Relaxed structures: PbO2

A uniaxial stress strained PbO2 along [010]. Positive strain is tensile. The atoms and the rest of the lattice relaxed, so that the only stress is the imposed one.

PbO2 (C2/m), relaxed in HSE06:
{"group": "C2/m", "cell": {"a": 15.611, "b": 3.355, "c": 5.059, "beta": 92.67}, "sites": [["O", "4i", 0.063, 0.5, 0.822], ["O", "4i", 0.0957, 0, 0.3205], ["O", "4i", 0.2254, 0, 0.7048], ["Pb", "2a", 0, 0, 0], ["Pb", "4i", 0.1571, 0.5, 0.524]]}

PbO2 (C2/m), +1% uniaxial strain along [010], relaxed in r2SCAN:
{"group": "C2/m", "cell": {"a": 15.542, "b": 3.43, "c": 4.985, "beta": 95.08}, "sites": [["O", "4i", 0.0694, 0.5, 0.8494], ["O", "4i", 0.0908, 0, 0.3497], ["O", "4i", 0.2334, 0, 0.7185], ["Pb", "2a", 0, 0, 0], ["Pb", "4i", 0.1588, 0.5, 0.5447]]}

PbO2 (C2/m), +1% uniaxial strain along [010], relaxed in PBEsol:
{"group": "C2/m", "cell": {"a": 15.554, "b": 3.431, "c": 5.009, "beta": 94.81}, "sites": [["O", "4i", 0.0708, 0.5, 0.8549], ["O", "4i", 0.0896, 0, 0.3527], ["O", "4i", 0.2328, 0, 0.7186], ["Pb", "2a", 0, 0, 0], ["Pb", "4i", 0.1585, 0.5, 0.5424]]}

PbO2 (C2/m), +1% uniaxial strain along [010], relaxed in HSE06:
{"group": "C2/m", "cell": {"a": 15.537, "b": 3.39, "c": 5.033, "beta": 92.76}, "sites": [["O", "4i", 0.0633, 0.5, 0.8231], ["O", "4i", 0.0954, 0, 0.3217], ["O", "4i", 0.2258, 0, 0.7052], ["Pb", "2a", 0, 0, 0], ["Pb", "4i", 0.1572, 0.5, 0.5247]]}

PbO2 (C2/m), +2% uniaxial strain along [010], relaxed in r2SCAN:
{"group": "C2/m", "cell": {"a": 15.502, "b": 3.464, "c": 4.951, "beta": 95.06}, "sites": [["O", "4i", 0.0691, 0.5, 0.8487], ["O", "4i", 0.0912, 0, 0.3492], ["O", "4i", 0.2334, 0, 0.719], ["Pb", "2a", 0, 0, 0], ["Pb", "4i", 0.159, 0.5, 0.5445]]}

PbO2 (C2/m), +2% uniaxial strain along [010], relaxed in PBEsol:
{"group": "C2/m", "cell": {"a": 15.516, "b": 3.465, "c": 4.977, "beta": 94.73}, "sites": [["O", "4i", 0.0704, 0.5, 0.8534], ["O", "4i", 0.0901, 0, 0.3516], ["O", "4i", 0.2326, 0, 0.7188], ["Pb", "2a", 0, 0, 0], ["Pb", "4i", 0.1586, 0.5, 0.5417]]}

PbO2 (C2/m), +2% uniaxial strain along [010], relaxed in HSE06:
{"group": "C2/m", "cell": {"a": 15.468, "b": 3.423, "c": 5.007, "beta": 92.85}, "sites": [["O", "4i", 0.0635, 0.5, 0.8239], ["O", "4i", 0.0953, 0, 0.3228], ["O", "4i", 0.2263, 0, 0.7056], ["Pb", "2a", 0, 0, 0], ["Pb", "4i", 0.1574, 0.5, 0.5254]]}

PbO2 (C2/m), +3% uniaxial strain along [010], relaxed in r2SCAN:
{"group": "C2/m", "cell": {"a": 15.459, "b": 3.498, "c": 4.908, "beta": 95.35}, "sites": [["O", "4i", 0.0694, 0.5, 0.8506], ["O", "4i", 0.0913, 0, 0.3518], ["O", "4i", 0.2345, 0, 0.7208], ["Pb", "2a", 0, 0, 0], ["Pb", "4i", 0.1594, 0.5, 0.5472]]}

PbO2 (C2/m), +3% uniaxial strain along [010], relaxed in PBEsol:
{"group": "C2/m", "cell": {"a": 15.487, "b": 3.499, "c": 4.924, "beta": 95.12}, "sites": [["O", "4i", 0.0708, 0.5, 0.8565], ["O", "4i", 0.0901, 0, 0.3555], ["O", "4i", 0.2339, 0, 0.7214], ["Pb", "2a", 0, 0, 0], ["Pb", "4i", 0.1592, 0.5, 0.5454]]}

PbO2 (C2/m), +3% uniaxial strain along [010], relaxed in HSE06:
{"group": "C2/m", "cell": {"a": 15.398, "b": 3.457, "c": 4.981, "beta": 93.03}, "sites": [["O", "4i", 0.0639, 0.5, 0.8252], ["O", "4i", 0.095, 0, 0.3244], ["O", "4i", 0.227, 0, 0.7063], ["Pb", "2a", 0, 0, 0], ["Pb", "4i", 0.1575, 0.5, 0.5267]]}

PbO2 (C2/m), +3% uniaxial strain along [010], other dimensions held, relaxed in r2SCAN:
{"group": "C2/m", "cell": {"a": 15.582, "b": 3.498, "c": 5.018, "beta": 95.17}, "sites": [["O", "4i", 0.0672, 0.5, 0.8408], ["O", "4i", 0.0927, 0, 0.3419], ["O", "4i", 0.2322, 0, 0.7125], ["Pb", "2a", 0, 0, 0], ["Pb", "4i", 0.1584, 0.5, 0.5425]]}

PbO2 (C2/m), +3% uniaxial strain along [010], other dimensions held, relaxed in PBEsol:
{"group": "C2/m", "cell": {"a": 15.59, "b": 3.499, "c": 5.041, "beta": 94.92}, "sites": [["O", "4i", 0.068, 0.5, 0.8442], ["O", "4i", 0.092, 0, 0.3435], ["O", "4i", 0.2316, 0, 0.7127], ["Pb", "2a", 0, 0, 0], ["Pb", "4i", 0.1582, 0.5, 0.5404]]}

PbO2 (C2/m), +3% uniaxial strain along [010], other dimensions held, relaxed in HSE06:
{"group": "C2/m", "cell": {"a": 15.608, "b": 3.457, "c": 5.06, "beta": 92.65}, "sites": [["O", "4i", 0.0626, 0.5, 0.8205], ["O", "4i", 0.0959, 0, 0.3181], ["O", "4i", 0.2248, 0, 0.6984], ["Pb", "2a", 0, 0, 0], ["Pb", "4i", 0.1569, 0.5, 0.5226]]}
